Crystal record: AlPS2Te2 (P1)

AlPS2Te2 was built from InPS2Se2 (P1) by replacing In by Al, then replacing Se by Te.

Method
The geometry is from r2SCAN (our DFT code, 500 eV cutoff). Single-point runs followed with G0W0@HSE06 (VASP). Values from PBEsol (our DFT code) follow a separate relaxation.

Computing times, on virtual CPUs of a shared AMD EPYC server
Method | k-points | One run
r2SCAN (our DFT code) | 6×6×6 | 1.9 min on 1 CPU
PBEsol (our DFT code) | 6×6×6 | 67 s on 1 CPU
MS2 (GPAW) | 6×6×6 | not given
mTASK (VASP) | 6×6×6 | not given
HSE06 (VASP) | 3×3×3 | not given
DD-RSH-CAM (VASP) | 3×3×3 | not given
G0W0@HSE06 (VASP) | 2×2×3 | not given
QSGW (VASP) | 2×2×2 | not given
One run is the wall time to compute the 6-atom cell from scratch, at fixed geometry with those k-points, plus any analysis of its bands, orbitals and charges, which differs between methods. One run of DD-RSH-CAM (VASP) leaves out the run for its permittivity.

The G0W0@HSE06 k-mesh misses a band edge, which was reached by a step of 0.31 eV along the r2SCAN bands. Spin-orbit coupling is left out of the properties listed below, though the crystal holds Te. The formation energy's elemental references include orthorhombic P and the S8 molecule.

Structure
The crystal is triclinic (P1). Its primitive cell in POSCAR format:
AlPS2Te2
1.0
6.0166 -0.1352 0.1256
-0.1447 6.0902 0.0819
-2.7397 -2.7727 4.6409
P S Te Al
1 2 2 1
Direct
0.7802 0.2463 0.5019
0.0789 0.141 0.7314
0.8847 0.3457 0.2678
0.3944 0.8786 0.2261
0.6405 0.5923 0.7756
0.9894 0.0176 0.9971

Properties
Property | r2SCAN | G0W0@HSE06 | PBEsol
Band gap (eV) | 1.10 | 2.16 | 0.67
Formation energy (eV/atom) | −0.386 | n/a | −0.280
Volume per atom (Å³) | 28.92 | n/a | 27.11
Mean static permittivity | 10.2 | n/a | n/a
Bulk modulus (GPa) | n/a | n/a | 20

In r2SCAN the gap is indirect; the valence edge is mainly Te p; the conduction edge is mainly Te p, P s and S p. QSGW tends to overestimate gaps. The self-consistent QSGW in the program VASP gives a band gap of 2.20 eV.

Stability
At 0 K, r2SCAN finds no imaginary vibration at the zone centre.